RbPbI3 (R-3c)

RbPbI3 was built from CsPbBr3 (R-3c) by replacing Cs by Rb, then replacing Br by I.

The geometry is from HSE06 (our DFT code, 420 eV cutoff) under symmetry constraints. Values from r2SCAN (our DFT code) and r2SCAN+SOC (our DFT code) follow a separate relaxation.

Computing times, on virtual CPUs of a shared Intel Xeon server
Method | k-points | One run
HSE06 (our DFT code) | 4×4×4 | 91 s on 6 CPUs
r2SCAN (our DFT code) | 4×4×4 | 2.1 min on 1 CPU
r2SCAN-L (VASP) | 4×4×4 | not given
r2SCAN+SOC (our DFT code) | 4×4×4 | 78 s on 4 CPUs
DD-RSH-CAM (our DFT code) | 2×2×2 | 2.7 min on 1 CPU
One run is the wall time to compute the 10-atom cell from scratch, at fixed geometry with those k-points, plus any analysis of its bands, orbitals and charges, which differs between methods. One run of DD-RSH-CAM (our DFT code) leaves out the run for its permittivity.

A machine-learned potential finds that this structure, once disturbed, distorts and gains at least 7 meV per atom. The formation energy's elemental references include the I2 molecule. A review of the runs doubts the harmonic-mean electron mass from HSE06 (our DFT code), as the result may have an error that comes from the set-up or the analysis.

The crystal is trigonal (R-3c). Its primitive cell in extended XYZ format, in Å:
10
Lattice="4.4588 2.5743 7.0377 -4.4588 2.5743 7.0377 0 -5.1486 7.0377" pbc="T T T"
I -0.782 2.574 12.316
I 0.782 -2.574 8.797
I -1.839 -1.964 12.316
I 1.839 1.964 8.797
I 2.62 -0.61 12.316
I -2.62 0.61 8.797
Rb 0 0 5.278
Rb 0 0 15.835
Pb 0 0 0
Pb 0 0 10.557

At 0 K, PBEsol in our DFT code finds it unstable, with imaginary vibration at the zone centre (down to 29i cm⁻¹).

Property | Method and value
Band gap (eV) | HSE06 gives 2.41, r2SCAN gives 2.19, r2SCAN+SOC gives 0.98
Formation energy (eV/atom) | HSE06 gives −1.163, r2SCAN gives −1.281
Volume per atom (Å³) | HSE06 gives 48.47, r2SCAN gives 48.05, r2SCAN+SOC gives 48.03
Harmonic-mean electron mass (m_e) | HSE06 gives 0.277, r2SCAN gives 0.292, r2SCAN+SOC gives 0.181
Harmonic-mean hole mass (m_e) | HSE06 gives 0.25, r2SCAN gives 0.26, r2SCAN+SOC gives 0.21

In HSE06 the gap is direct.

A sample of this composition has been made, with a cell that fits Pnma (Abia et al., 2022).